Relaxed structures: Ga2AlP2As

In Ga2AlP2As, every P atom was replaced by N or Sb. Each began in the structure of Ga2AlP2As, and the atoms and the lattice relaxed within its symmetry.

Ga2AlN2As (P3m1), relaxed in PBEsol (VASP):
{"group": "P3m1", "cell": {"a": 3.402, "c": 8.686}, "sites": [["Al", "1a", 0, 0, 0.9474], ["As", "1c", "2/3", "1/3", 0.0928], ["Ga", "1b", "1/3", "2/3", 0.6643], ["Ga", "1c", "2/3", "1/3", 0.3744], ["N", "1a", 0, 0, 0.7316], ["N", "1b", "1/3", "2/3", 0.4394]]}

Ga2AlSb2As (P3m1), relaxed in PBEsol (VASP):
{"group": "P3m1", "cell": {"a": 4.224, "c": 10.355}, "sites": [["Al", "1a", 0, 0, 0.0137], ["As", "1c", "2/3", "1/3", 0.083], ["Ga", "1b", "1/3", "2/3", 0.6654], ["Ga", "1c", "2/3", "1/3", 0.3212], ["Sb", "1a", 0, 0, 0.7556], ["Sb", "1b", "1/3", "2/3", 0.411]]}
